Relaxed structures: Ni4ZnO8

In Ni4ZnO8, one Ni atom in 8 (site 1 of 2) was replaced by Co, Cu or Ir. All runs used one cell of 26 atoms, in which the atoms and the lattice relaxed.

Ni4ZnO8 (R-3m), spin-polarized, not the ground state, relaxed in r2SCAN+rVV10:
{"group": "R-3m", "cell": {"a": 5.632, "c": 14.643}, "sites": [["Ni", "3b", 0, 0, 0.5], ["Ni", "9d", 0, 0.5, 0.5], ["O", "6c", 0, 0, 0.2315], ["O", "18h", 0.0228, 0.5114, 0.7653], ["Zn", "3a", 0, 0, 0]]}

Co substituting for Ni (site 1 of 2) in Ni4ZnO8 (R-3m), 1 in 8, spin-polarized, not the ground state, relaxed in r2SCAN:
{"group": "R-3m", "cell": {"a": 5.612, "c": 29.341}, "sites": [["Co", "3b", 0, 0, 0.5], ["Ni", "3a", 0, 0, 0], ["Ni", "9d", 0, 0.5, 0.5], ["Ni", "9e", 0, 0.5, 0], ["O", "6c", 0, 0, 0.135], ["O", "6c", 0, 0, 0.3657], ["O", "18h", 0.0058, 0.5029, 0.8671], ["O", "18h", 0.0231, 0.5116, 0.3677], ["Zn", "6c", 0, 0, 0.2499]]}

Co substituting for Ni (site 1 of 2) in Ni4ZnO8 (R-3m), 1 in 8, spin-polarized, not the ground state, relaxed in PBEsol (doubtful):
{"group": "R-3m", "cell": {"a": 5.616, "c": 29.228}, "sites": [["Co", "3a", 0, 0, 0], ["Ni", "3b", 0, 0, 0.5], ["Ni", "9d", 0, 0.5, 0.5], ["Ni", "9e", 0, 0.5, 0], ["O", "6c", 0, 0, 0.1344], ["O", "6c", 0, 0, 0.3653], ["O", "18h", 0.0063, 0.5032, 0.3667], ["O", "18h", 0.0202, 0.5101, 0.8677], ["Zn", "6c", 0, 0, 0.2497]]}

Co substituting for Ni (site 1 of 2) in Ni4ZnO8 (R-3m), 1 in 8, spin-polarized, not the ground state, relaxed in r2SCAN+rVV10 (doubtful):
{"group": "R-3m", "cell": {"a": 5.646, "c": 29.227}, "sites": [["Co", "3b", 0, 0, 0.5], ["Ni", "3a", 0, 0, 0], ["Ni", "9d", 0, 0.5, 0.5], ["Ni", "9e", 0, 0.5, 0], ["O", "6c", 0, 0, 0.1338], ["O", "6c", 0, 0, 0.3658], ["O", "18h", 0.0229, 0.5115, 0.3673], ["O", "18h", 0.0233, 0.5116, 0.8673], ["Zn", "6c", 0, 0, 0.2501]]}

Cu substituting for Ni (site 1 of 2) in Ni4ZnO8 (R-3m), 1 in 8, spin-polarized, not the ground state, relaxed in r2SCAN (doubtful):
{"group": "R-3m", "cell": {"a": 5.652, "c": 29.505}, "sites": [["Cu", "3b", 0, 0, 0.5], ["Ni", "3a", 0, 0, 0], ["Ni", "9d", 0, 0.5, 0.5], ["Ni", "9e", 0, 0.5, 0], ["O", "6c", 0, 0, 0.1345], ["O", "6c", 0, 0, 0.3654], ["O", "18h", 0.0235, 0.5117, 0.3671], ["O", "18h", 0.0244, 0.5122, 0.8672], ["Zn", "6c", 0, 0, 0.2503]]}

Cu substituting for Ni (site 1 of 2) in Ni4ZnO8 (R-3m), 1 in 8, spin-polarized, not the ground state, relaxed in PBEsol (doubtful):
{"group": "R-3m", "cell": {"a": 5.655, "c": 29.429}, "sites": [["Cu", "3a", 0, 0, 0], ["Ni", "3b", 0, 0, 0.5], ["Ni", "9d", 0, 0.5, 0.5], ["Ni", "9e", 0, 0.5, 0], ["O", "6c", 0, 0, 0.1349], ["O", "6c", 0, 0, 0.3651], ["O", "18h", 0.0203, 0.5101, 0.8669], ["O", "18h", 0.025, 0.5125, 0.3674], ["Zn", "6c", 0, 0, 0.2498]]}

Cu substituting for Ni (site 1 of 2) in Ni4ZnO8 (R-3m), 1 in 8, spin-polarized, not the ground state, relaxed in r2SCAN+rVV10 (doubtful):
{"group": "R-3m", "cell": {"a": 5.637, "c": 29.242}, "sites": [["Cu", "3a", 0, 0, 0], ["Ni", "3b", 0, 0, 0.5], ["Ni", "9d", 0, 0.5, 0.5], ["Ni", "9e", 0, 0.5, 0], ["O", "6c", 0, 0, 0.1342], ["O", "6c", 0, 0, 0.366], ["O", "18h", 0.0226, 0.5113, 0.8674], ["O", "18h", 0.0235, 0.5117, 0.3675], ["Zn", "6c", 0, 0, 0.2496]]}
